Relaxed structures: CaCo2SiP

In CaCo2SiP, a fraction x of the Co atoms was replaced by Fe. Every composition used one cell of 10 atoms with 4 of these sites, and the atoms and the lattice relaxed.

CaCo2SiP (Fmm2), relaxed in r2SCAN (our DFT code):
{"group": "Fmm2", "cell": {"a": 5.379, "b": 5.382, "c": 9.779}, "sites": [["Ca", "4a", 0, 0, 0.0004], ["Co", "8b", 0.25, 0.25, 0.2445], ["P", "4a", 0, 0, 0.6275], ["Si", "4a", 0, 0, 0.3674]]}

CaCo2SiP (Fmm2), relaxed in PBEsol (our DFT code):
{"group": "Fmm2", "cell": {"a": 5.359, "b": 5.362, "c": 9.678}, "sites": [["Ca", "4a", 0, 0, 0.0003], ["Co", "8b", 0.25, 0.25, 0.2441], ["P", "4a", 0, 0, 0.6268], ["Si", "4a", 0, 0, 0.3691]]}

CaCo2SiP (Fmm2), relaxed in rev-vdW-DF2 (VASP):
{"group": "Fmm2", "cell": {"a": 5.403, "b": 5.407, "c": 9.729}, "sites": [["Ca", "4a", 0, 0, 0.0003], ["Co", "8b", 0.25, 0.25, 0.2445], ["P", "4a", 0, 0, 0.6263], ["Si", "4a", 0, 0, 0.3688]]}

CaCo2SiP (Fmm2), relaxed in OFR2 (VASP):
{"group": "Fmm2", "cell": {"a": 5.364, "b": 5.367, "c": 9.739}, "sites": [["Ca", "4a", 0, 0, 0.0004], ["Co", "8b", 0.25, 0.25, 0.2445], ["P", "4a", 0, 0, 0.6271], ["Si", "4a", 0, 0, 0.3679]]}

CaCo2SiP (started in Fmm2), relaxed in HSE06 (our DFT code):
{"group": "I4mm", "cell": {"a": 3.787, "c": 9.719}, "sites": [["Ca", "2a", 0, 0, 0.9997], ["Co", "4b", 0, 0.5, 0.2556], ["P", "2a", 0, 0, 0.3727], ["Si", "2a", 0, 0, 0.632]]}

CaCo2SiP (Fmm2), relaxed in optB88-vdW (SIESTA):
{"group": "Fmm2", "cell": {"a": 5.464, "b": 5.467, "c": 9.781}, "sites": [["Ca", "4a", 0, 0, 0.9999], ["Co", "8b", 0.25, 0.25, 0.2448], ["P", "4a", 0, 0, 0.6261], ["Si", "4a", 0, 0, 0.3688]]}

Ca2FeCo3Si2P2 (C2), relaxed in PBEsol (our DFT code):
{"group": "C2", "cell": {"a": 5.373, "b": 9.677, "c": 5.375, "beta": 90.04}, "sites": [["Ca", "4c", 0.2498, 0.7502, 0.7518], ["Co", "2a", 0, 0.494, 0], ["Co", "2a", 0, 0.9941, 0], ["Co", "2b", 0, 0.9938, 0.5], ["Fe", "2b", 0, 0.4931, 0.5], ["P", "4c", 0.2478, 0.379, 0.7478], ["Si", "4c", 0.2481, 0.6177, 0.2523]]}

CaFeCoSiP (Imm2), relaxed in r2SCAN (our DFT code):
{"group": "Imm2", "cell": {"a": 3.831, "b": 3.835, "c": 9.78}, "sites": [["Ca", "2b", 0, 0.5, 0.0001], ["Co", "2a", 0, 0, 0.7442], ["Fe", "2a", 0, 0, 0.2436], ["P", "2b", 0, 0.5, 0.6337], ["Si", "2b", 0, 0.5, 0.3628]]}

CaFeCoSiP (Imm2), relaxed in PBEsol (our DFT code):
{"group": "Imm2", "cell": {"a": 3.812, "b": 3.817, "c": 9.657}, "sites": [["Ca", "2b", 0, 0.5, 0.9999], ["Co", "2a", 0, 0, 0.7438], ["Fe", "2a", 0, 0, 0.2433], ["P", "2b", 0, 0.5, 0.6315], ["Si", "2b", 0, 0.5, 0.3659]]}

CaFeCoSiP (Imm2), relaxed in rev-vdW-DF2 (VASP):
{"group": "Imm2", "cell": {"a": 3.843, "b": 3.848, "c": 9.719}, "sites": [["Ca", "2b", 0, 0.5, 0.9999], ["Co", "2a", 0, 0, 0.7441], ["Fe", "2a", 0, 0, 0.2437], ["P", "2b", 0, 0.5, 0.6311], ["Si", "2b", 0, 0.5, 0.3655]]}

CaFeCoSiP (Imm2), relaxed in OFR2 (VASP):
{"group": "Imm2", "cell": {"a": 3.82, "b": 3.824, "c": 9.73}, "sites": [["Ca", "2a", 0, 0, 0], ["Co", "2b", 0, 0.5, 0.7442], ["Fe", "2b", 0, 0.5, 0.2438], ["P", "2a", 0, 0, 0.6324], ["Si", "2a", 0, 0, 0.364]]}

CaFeCoSiP (Imm2), relaxed in HSE06 (our DFT code):
{"group": "Imm2", "cell": {"a": 3.833, "b": 3.837, "c": 9.648}, "sites": [["Ca", "2a", 0, 0, 0.9999], ["Co", "2b", 0, 0.5, 0.2442], ["Fe", "2b", 0, 0.5, 0.7433], ["P", "2a", 0, 0, 0.6367], ["Si", "2a", 0, 0, 0.3604]]}

CaFeCoSiP (Imm2), relaxed in optB88-vdW (SIESTA):
{"group": "Imm2", "cell": {"a": 3.876, "b": 3.883, "c": 9.787}, "sites": [["Ca", "2b", 0, 0.5, 0.9997], ["Co", "2a", 0, 0, 0.7444], ["Fe", "2a", 0, 0, 0.2439], ["P", "2b", 0, 0.5, 0.6305], ["Si", "2b", 0, 0.5, 0.3659]]}

Ca2Fe3CoSi2P2 (C2), relaxed in PBEsol (our DFT code):
{"group": "C2", "cell": {"a": 5.425, "b": 9.613, "c": 5.425, "beta": 90.09}, "sites": [["Ca", "4c", 0.2498, 0.7494, 0.7485], ["Co", "2b", 0, 0.994, 0.5], ["Fe", "2a", 0, 0.493, 0], ["Fe", "2a", 0, 0.9932, 0], ["Fe", "2b", 0, 0.4935, 0.5], ["P", "4c", 0.2481, 0.3838, 0.7518], ["Si", "4c", 0.2487, 0.6142, 0.2482]]}

CaFe2SiP (I4mm), relaxed in rev-vdW-DF2 (VASP):
{"group": "I4mm", "cell": {"a": 3.885, "c": 9.631}, "sites": [["Ca", "2a", 0, 0, 0.0012], ["Fe", "4b", 0, 0.5, 0.2562], ["P", "2a", 0, 0, 0.365], ["Si", "2a", 0, 0, 0.6371]]}

CaFe2SiP (started in I4mm), relaxed in HSE06 (our DFT code):
{"group": "Fmm2", "cell": {"a": 5.503, "b": 5.505, "c": 9.589}, "sites": [["Ca", "4a", 0, 0, 0.0019], ["Fe", "8b", 0.25, 0.25, 0.2567], ["P", "4a", 0, 0, 0.3527], ["Si", "4a", 0, 0, 0.6477]]}

CaFe2SiP (I4mm), relaxed in optB88-vdW (SIESTA):
{"group": "I4mm", "cell": {"a": 3.914, "c": 9.7}, "sites": [["Ca", "2a", 0, 0, 0.9983], ["Fe", "4b", 0, 0.5, 0.2441], ["P", "2a", 0, 0, 0.6343], ["Si", "2a", 0, 0, 0.3636]]}
